Relaxed structures: Sc5Si2Sb

One point defect at a time was put into Sc5Si2Sb: Sc vacancy (4-fold site); Sb vacancy; Si-on-Sb antisite. The perfect cell has 32 atoms. Its lattice was held, and the atoms relaxed.

A neutral Sc vacancy (4-fold site) in Sc5Si2Sb (Fmmm), 32-atom cell, relaxed in r2SCAN:
{"group": "C2/m", "cell": {"a": 10.237, "b": 12.69, "c": 10.237, "beta": 90.0}, "sites": [["Sb", "4g", 0, 0.2577, 0], ["Sb", "4h", 0, 0.2484, 0.5], ["Sc", "2b", 0, 0.5, 0], ["Sc", "2c", 0, 0, 0.5], ["Sc", "2d", 0, 0.5, 0.5], ["Sc", "8j", 0.085, 0.1359, 0.7604], ["Sc", "8j", 0.0874, 0.3583, 0.251], ["Sc", "8j", 0.2404, 0.1372, 0.0854], ["Sc", "8j", 0.2487, 0.3592, 0.5874], ["Si", "4i", 0.1179, 0.5, 0.7497], ["Si", "4i", 0.1212, 0, 0.2582], ["Si", "4i", 0.2419, 0.5, 0.1208], ["Si", "4i", 0.2498, 0.5, 0.3818]]}

A neutral Sc vacancy (4-fold site) in Sc5Si2Sb (Fmmm), 32-atom cell, relaxed in PBEsol:
{"group": "C2/m", "cell": {"a": 10.103, "b": 12.597, "c": 10.102, "beta": 90.0}, "sites": [["Sb", "4g", 0, 0.258, 0], ["Sb", "4h", 0, 0.2475, 0.5], ["Sc", "2b", 0, 0.5, 0], ["Sc", "2c", 0, 0, 0.5], ["Sc", "2d", 0, 0.5, 0.5], ["Sc", "8j", 0.0829, 0.1363, 0.7597], ["Sc", "8j", 0.0858, 0.3571, 0.2514], ["Sc", "8j", 0.2413, 0.138, 0.0832], ["Sc", "8j", 0.2481, 0.3581, 0.586], ["Si", "4i", 0.1194, 0.5, 0.7505], ["Si", "4i", 0.1241, 0, 0.2573], ["Si", "4i", 0.2422, 0.5, 0.1233], ["Si", "4i", 0.25, 0.5, 0.3803]]}

A neutral Sb vacancy in Sc5Si2Sb (Fmmm), 32-atom cell, relaxed in r2SCAN:
{"group": "C222", "cell": {"a": 10.237, "b": 12.69, "c": 10.237}, "sites": [["Sb", "2b", 0, 0.5, 0], ["Sb", "2c", 0, 0.5, 0.5], ["Sb", "2d", 0, 0, 0.5], ["Sc", "4g", 0, 0.2503, 0], ["Sc", "4h", 0, 0.252, 0.5], ["Sc", "8l", 0.0905, 0.1105, 0.2509], ["Sc", "8l", 0.0936, 0.3915, 0.249], ["Sc", "8l", 0.2484, 0.1094, 0.5936], ["Sc", "8l", 0.2492, 0.1076, 0.9087], ["Si", "4k", 0.25, 0.25, 0.1078], ["Si", "4k", 0.25, 0.25, 0.39], ["Si", "8l", 0.1104, 0.2515, 0.752]]}

A neutral Sb vacancy in Sc5Si2Sb (Fmmm), 32-atom cell, relaxed in PBEsol:
{"group": "C222", "cell": {"a": 10.103, "b": 12.597, "c": 10.102}, "sites": [["Sb", "2b", 0, 0.5, 0], ["Sb", "2c", 0, 0.5, 0.5], ["Sb", "2d", 0, 0, 0.5], ["Sc", "4g", 0, 0.2529, 0], ["Sc", "4h", 0, 0.2516, 0.5], ["Sc", "8l", 0.0863, 0.1096, 0.2491], ["Sc", "8l", 0.0915, 0.3929, 0.2493], ["Sc", "8l", 0.2467, 0.1067, 0.9124], ["Sc", "8l", 0.2481, 0.1088, 0.5906], ["Si", "4k", 0.25, 0.25, 0.1137], ["Si", "4k", 0.25, 0.25, 0.3846], ["Si", "8l", 0.1154, 0.2523, 0.7522]]}

A neutral Si-on-Sb antisite in Sc5Si2Sb (Fmmm), 32-atom cell, relaxed in r2SCAN:
{"group": "C222", "cell": {"a": 10.237, "b": 12.69, "c": 10.237}, "sites": [["Sb", "2b", 0, 0.5, 0], ["Sb", "2c", 0, 0.5, 0.5], ["Sb", "2d", 0, 0, 0.5], ["Sc", "4g", 0, 0.2458, 0], ["Sc", "4h", 0, 0.2487, 0.5], ["Sc", "8l", 0.0883, 0.1075, 0.2424], ["Sc", "8l", 0.0905, 0.3903, 0.2494], ["Sc", "8l", 0.2433, 0.1065, 0.9109], ["Sc", "8l", 0.2496, 0.3898, 0.5907], ["Si", "2a", 0, 0, 0], ["Si", "4k", 0.25, 0.25, 0.1117], ["Si", "4k", 0.25, 0.25, 0.3858], ["Si", "8l", 0.1133, 0.251, 0.7506]]}

A neutral Si-on-Sb antisite in Sc5Si2Sb (Fmmm), 32-atom cell, relaxed in PBEsol:
{"group": "C222", "cell": {"a": 10.103, "b": 12.597, "c": 10.102}, "sites": [["Sb", "2b", 0, 0.5, 0], ["Sb", "2c", 0, 0.5, 0.5], ["Sb", "2d", 0, 0, 0.5], ["Sc", "4g", 0, 0.247, 0], ["Sc", "4h", 0, 0.2488, 0.5], ["Sc", "8l", 0.0854, 0.1069, 0.2422], ["Sc", "8l", 0.0877, 0.3912, 0.2498], ["Sc", "8l", 0.2428, 0.1058, 0.9139], ["Sc", "8l", 0.2496, 0.3906, 0.5878], ["Si", "2a", 0, 0, 0], ["Si", "4k", 0.25, 0.25, 0.1161], ["Si", "4k", 0.25, 0.25, 0.3817], ["Si", "8l", 0.1175, 0.2511, 0.7508]]}
